Relaxed structures: HfCoSi

The amount of W in HfCoSi was varied, by putting it in place of one Hf atom in cells of 24 and 12 atoms. In each cell the atoms and the lattice relaxed.

HfCoSi (Pnma), relaxed in optPBE-vdW (VASP):
{"group": "Pnma", "cell": {"a": 6.415, "b": 3.845, "c": 7.098}, "sites": [["Co", "4c", 0.1454, 0.25, 0.4303], ["Hf", "4c", 0.0077, 0.25, 0.8057], ["Si", "4c", 0.2199, 0.75, 0.6054]]}

HfCoSi (Pnma), relaxed in HSE06 (our DFT code):
{"group": "Pnma", "cell": {"a": 6.379, "b": 3.811, "c": 7.01}, "sites": [["Co", "4c", 0.1384, 0.25, 0.4314], ["Hf", "4c", 0.0062, 0.25, 0.8023], ["Si", "4c", 0.2205, 0.75, 0.6027]]}

HfCoSi (Pnma), relaxed in AM05 (SIESTA):
{"group": "Pnma", "cell": {"a": 6.325, "b": 3.793, "c": 7.014}, "sites": [["Co", "4c", 0.1455, 0.25, 0.4318], ["Hf", "4c", 0.0088, 0.25, 0.8073], ["Si", "4c", 0.2194, 0.75, 0.6073]]}

W substituting for Hf in HfCoSi (Pnma), 12.5% W, relaxed in r2SCAN (our DFT code):
24
Lattice="-6.2988 3.7689 0.0163 6.2988 3.7689 -0.0163 0.018 -3.7689 -7.0416" pbc="T T T"
Co -2.192 0.942 -6.57
Co 4.041 0.942 -6.621
Si -4.519 0.942 -6.335
Si 1.785 0.942 -6.213
Hf -0.073 -0.936 -5.698
Hf -0.073 2.82 -5.698
Hf -3.207 2.757 -4.831
Hf 3.092 2.897 -4.848
Si 4.901 0.942 -4.322
Si -1.358 0.942 -4.184
Co 0.887 4.711 -4.046
Co 0.977 0.942 -3.931
Co -0.887 -0.965 -3.048
Co -0.887 2.85 -3.048
Si -4.866 2.756 -2.718
Si 1.433 2.897 -2.735
W -3.062 0.942 -2.246
Hf 3.22 0.942 -2.18
Hf 0.052 0.942 -1.397
Hf 0.098 4.711 -1.317
Si -1.805 2.787 -0.8
Si 4.494 2.867 -0.816
Co 2.232 2.869 -0.457
Co -4.067 2.785 -0.441

W substituting for Hf in HfCoSi (Pnma), 12.5% W, relaxed in PBEsol (our DFT code):
24
Lattice="-6.2701 3.7541 0.0156 6.2701 3.7541 -0.0156 0.0171 -3.7541 -7.0207" pbc="T T T"
Co 4.029 0.939 -6.6
Co -2.177 0.939 -6.548
Si -4.499 0.939 -6.311
Si 1.776 0.939 -6.186
Hf -0.077 -0.93 -5.691
Hf -0.077 2.807 -5.691
Hf -3.197 2.747 -4.812
Hf 3.073 2.884 -4.828
Si 4.88 0.939 -4.319
Si -1.351 0.939 -4.179
Co 0.893 4.693 -4.031
Co 0.977 0.939 -3.919
Co -0.892 -0.964 -3.04
Co -0.892 2.841 -3.04
Si -4.847 2.748 -2.705
Si 1.423 2.884 -2.721
W -3.046 0.939 -2.234
Hf 3.209 0.939 -2.182
Hf 0.053 0.939 -1.385
Hf 0.102 4.693 -1.304
Si -1.794 2.78 -0.804
Si 4.476 2.851 -0.82
Co 2.217 2.86 -0.458
Co -4.054 2.771 -0.443

W substituting for Hf in HfCoSi (Pnma), 12.5% W, relaxed in optPBE-vdW (VASP):
24
Lattice="-6.35 3.8008 0.0173 6.35 3.8008 -0.0173 0.0191 -3.8008 -7.1148" pbc="T T T"
Co 4.08 0.95 -6.683
Co -2.197 0.95 -6.627
Si -4.563 0.95 -6.401
Si 1.792 0.95 -6.271
Hf -0.08 -0.942 -5.76
Hf -0.08 2.842 -5.76
Hf -3.238 2.779 -4.881
Hf 3.112 2.923 -4.898
Si 4.932 0.95 -4.374
Si -1.372 0.95 -4.227
Co 0.901 4.751 -4.1
Co 0.997 0.95 -3.975
Co -0.899 -0.979 -3.074
Co -0.899 2.879 -3.074
Si 1.452 2.924 -2.76
Si -4.898 2.778 -2.743
W -3.082 0.95 -2.27
Hf 3.252 0.95 -2.204
Hf 0.055 0.95 -1.414
Hf 0.106 4.751 -1.326
Si -1.813 2.811 -0.812
Si 4.537 2.89 -0.829
Co 2.241 2.895 -0.467
Co -4.109 2.807 -0.45

W substituting for Hf in HfCoSi (Pnma), 12.5% W, relaxed in r2SCAN+rVV10 (our DFT code):
24
Lattice="-6.2821 3.7595 0.0166 6.2821 3.7595 -0.0166 0.0183 -3.7595 -7.0256" pbc="T T T"
Co -2.184 0.94 -6.553
Co 4.032 0.94 -6.605
Si -4.507 0.94 -6.318
Si 1.78 0.94 -6.198
Hf -0.073 -0.933 -5.687
Hf -0.073 2.812 -5.687
Hf -3.199 2.749 -4.819
Hf 3.083 2.89 -4.836
Si 4.889 0.94 -4.315
Si -1.354 0.94 -4.176
Co 0.886 4.699 -4.038
Co 0.976 0.94 -3.924
Co -0.887 -0.964 -3.041
Co -0.887 2.844 -3.041
Si -4.853 2.75 -2.711
Si 1.429 2.89 -2.728
W -3.053 0.94 -2.24
Hf 3.213 0.94 -2.176
Hf 0.053 0.94 -1.392
Hf 0.099 4.699 -1.313
Si -1.799 2.78 -0.798
Si 4.483 2.859 -0.815
Co 2.225 2.861 -0.456
Co -4.057 2.778 -0.439

W substituting for Hf in HfCoSi (Pnma), 12.5% W, relaxed in HSE06 (our DFT code):
24
Lattice="-6.3045 3.7678 0.0188 6.3045 3.7678 -0.0188 0.0209 -3.7678 -7.0185" pbc="T T T"
Co -2.205 0.942 -6.553
Co 4.019 0.942 -6.607
Si -4.527 0.942 -6.333
Si 1.786 0.942 -6.221
Hf -0.063 -0.953 -5.651
Hf -0.063 2.837 -5.651
Hf -3.199 2.754 -4.83
Hf 3.106 2.898 -4.849
Si 4.892 0.942 -4.283
Si -1.365 0.942 -4.169
Co 0.865 4.71 -4.029
Co 0.951 0.942 -3.923
Co -0.86 -0.956 -3.034
Co -0.86 2.84 -3.034
Si -4.856 2.753 -2.716
Si 1.448 2.898 -2.735
W -3.062 0.942 -2.25
Hf 3.209 0.942 -2.144
Hf 0.058 0.942 -1.405
Hf 0.087 4.71 -1.342
Si -1.811 2.774 -0.785
Si 4.494 2.878 -0.804
Co -4.049 2.785 -0.428
Co 2.255 2.867 -0.447

W substituting for Hf in HfCoSi (Pnma), 12.5% W, relaxed in AM05 (SIESTA):
24
Lattice="-6.2675 3.7529 0.016 6.2675 3.7529 -0.016 0.0176 -3.7529 -7.0221" pbc="T T T"
Co 4.028 0.938 -6.603
Co -2.179 0.938 -6.549
Si -4.503 0.938 -6.306
Si 1.77 0.938 -6.182
Hf -0.08 -0.932 -5.692
Hf -0.08 2.809 -5.692
Hf -3.199 2.746 -4.812
Hf 3.068 2.883 -4.828
Si 4.871 0.938 -4.325
Si -1.355 0.938 -4.19
Co 0.892 4.691 -4.03
Co 0.976 0.938 -3.919
Co -0.89 -0.964 -3.043
Co -0.89 2.84 -3.043
Si -4.841 2.748 -2.701
Si 1.426 2.881 -2.717
W -3.041 0.938 -2.232
Hf 3.211 0.938 -2.182
Hf 0.057 0.938 -1.384
Hf 0.105 4.691 -1.304
Si -1.785 2.782 -0.808
Si 4.482 2.847 -0.824
Co 2.218 2.859 -0.457
Co -4.05 2.77 -0.441

W substituting for Hf in HfCoSi (Pnma), 25% W, relaxed in r2SCAN (our DFT code):
12
Lattice="0 -3.7272 0 -6.2593 0 0.0233 0.0258 0 -7.0305" pbc="T T T"
Co -2.212 -2.795 -6.601
Si -4.496 -2.795 -6.242
Hf -0.099 -0.932 -5.701
Hf -3.195 -0.932 -4.794
Si -1.38 -2.795 -4.206
Co -5.328 -2.795 -3.954
Co -0.853 -0.932 -3.034
Si -4.782 -0.932 -2.677
W -3.022 -2.795 -2.22
Hf -6.169 -2.795 -1.333
Si -1.823 -0.932 -0.851
Co -4.043 -0.932 -0.431

W substituting for Hf in HfCoSi (Pnma), 25% W, relaxed in PBEsol (our DFT code):
12
Lattice="0 -3.7149 0 -6.2321 0 0.0227 0.0251 0 -7.0109" pbc="T T T"
Co -2.198 -2.786 -6.579
Si -4.477 -2.786 -6.218
Hf -0.102 -0.929 -5.695
Hf -3.187 -0.929 -4.777
Si -1.374 -2.786 -4.203
Co -5.296 -2.786 -3.941
Co -0.857 -0.929 -3.03
Si -4.767 -0.929 -2.666
W -3.009 -2.786 -2.212
Hf -6.14 -2.786 -1.322
Si -1.809 -0.929 -0.854
Co -4.028 -0.929 -0.432

W substituting for Hf in HfCoSi (Pnma), 25% W, relaxed in optPBE-vdW (VASP):
12
Lattice="0 -3.7623 0 -6.3119 0 0.025 0.0277 0 -7.1023" pbc="T T T"
Co -2.22 -2.822 -6.656
Si -4.541 -2.822 -6.3
Hf -0.106 -0.941 -5.762
Hf -3.226 -0.941 -4.843
Si -1.397 -2.822 -4.251
Co -5.363 -2.822 -4
Co -0.86 -0.941 -3.064
Si -4.814 -0.941 -2.7
W -3.043 -2.822 -2.242
Hf -6.217 -2.822 -1.346
Si -1.832 -0.941 -0.865
Co -4.086 -0.941 -0.435

W substituting for Hf in HfCoSi (Pnma), 25% W, relaxed in r2SCAN+rVV10 (our DFT code):
12
Lattice="0 -3.7176 0 -6.2447 0 0.0229 0.0254 0 -7.0139" pbc="T T T"
Co -2.206 -2.788 -6.585
Si -4.486 -2.788 -6.226
Hf -0.099 -0.929 -5.689
Hf -3.188 -0.929 -4.783
Si -1.377 -2.788 -4.199
Co -5.315 -2.788 -3.943
Co -0.853 -0.929 -3.027
Si -4.773 -0.929 -2.671
W -3.015 -2.788 -2.216
Hf -6.155 -2.788 -1.327
Si -1.816 -0.929 -0.849
Co -4.032 -0.929 -0.432

W substituting for Hf in HfCoSi (Pnma), 25% W, relaxed in HSE06 (our DFT code):
12
Lattice="0 -3.7262 0 -6.2602 0 0.0243 0.027 0 -7.0051" pbc="T T T"
Co -2.224 -2.795 -6.594
Si -4.497 -2.795 -6.24
Hf -0.085 -0.932 -5.652
Hf -3.186 -0.932 -4.788
Si -1.388 -2.795 -4.18
Co -5.354 -2.795 -3.934
Co -0.841 -0.932 -3.012
Si -4.765 -0.932 -2.67
W -3.019 -2.795 -2.214
Hf -6.176 -2.795 -1.343
Si -1.838 -0.932 -0.837
Co -4.027 -0.932 -0.42

W substituting for Hf in HfCoSi (Pnma), 25% W, relaxed in AM05 (SIESTA):
12
Lattice="0 -3.7142 0 -6.2298 0 0.0239 0.0264 0 -7.0113" pbc="T T T"
Co -2.197 -2.786 -6.576
Si -4.48 -2.786 -6.213
Hf -0.103 -0.929 -5.696
Hf -3.188 -0.929 -4.777
Si -1.378 -2.786 -4.212
Co -5.294 -2.786 -3.94
Co -0.856 -0.929 -3.032
Si -4.763 -0.929 -2.664
W -3.004 -2.786 -2.208
Hf -6.134 -2.786 -1.321
Si -1.799 -0.929 -0.854
Co -4.024 -0.929 -0.431
